Tetragonal Ta3TiRh4 from first principles

This crystal was built from VRh (P4/mmm) by replacing 75% of the V by Ta in an ordered pattern, then replacing V by Ti.

Method
We optimised the atoms and lattice with plane-wave r2SCAN in our DFT code, keeping the symmetry. For comparison we relaxed it with the hybrid HSE06 (our DFT code), PBEsol (our DFT code) and the machine-learned potential PET-OMat-S.

Computing times, on virtual CPUs of a shared AMD EPYC server
Method | k-points | One run
r2SCAN (our DFT code) | 9×9×9 | 78 s on 1 CPU
PBEsol (our DFT code) | 9×9×9 | 42 s on 1 CPU
r2SCAN+rVV10 (VASP) | 9×9×9 | not given
MS1 (VASP) | 9×9×9 | not given
HSE06 (our DFT code) | 7×7×7 | 75 s on 8 CPUs
HSE12s (our DFT code) | 7×7×7 | 56 s on 8 CPUs
PET-OMat-S | n/a | under 1 s on 1 CPU
One run is the wall time to compute the 8-atom cell from scratch, at fixed geometry with those k-points, plus any analysis of its bands, orbitals and charges, which differs between methods.

HSE06 tends to make a metal's bands too wide and its moments too large, so a GGA is often nearer to measurement. The density of states is a broadened average over interpolated bands, and can be 20% or more from the value at the Fermi level itself.

Structure
The crystal is tetragonal (I4/mmm). Its primitive cell in POSCAR format:
Ta3TiRh4
1.0
2.8716 2.8716 3.7404
-2.8716 2.8716 -3.7404
-2.8716 -2.8716 3.7404
Ta Ti Rh
3 1 4
Direct
0 0 0
0 0.5 0.5
0.5 0 0.5
0.5 0.5 0
0.5 0 0
0.5 0.5 0.5
0 0 0.5
0 0.5 0

Stability
At 0 K, r2SCAN finds no imaginary vibration at the zone centre, though PET-OMat-S finds it unstable, with imaginary vibration in a supercell of 64 atoms (down to 47i cm⁻¹).

Properties
Property | r2SCAN | HSE06 | PBEsol | PET-OMat-S
Formation energy (eV/atom) | −0.548 | −0.655 | −0.526 | −0.522
Volume per atom (Å³) | 15.42 | 15.30 | 15.17 | 15.72
Bulk modulus (GPa) | n/a | n/a | 248 | 218
Density of states at E_F (states/eV per atom) | 0.85 | 0.68 | 0.86 | n/a
Shear modulus (GPa) | n/a | n/a | 83 | 61
Debye temperature from elasticity (K) | n/a | n/a | 333 | 287
Highest phonon at Γ (cm⁻¹) | 255 | 256 | 257 | 243

It has no band gap in r2SCAN, and the states at the Fermi level are mainly Ta d, Rh d and Ti d. It has none in HSE06 or HSE12s either.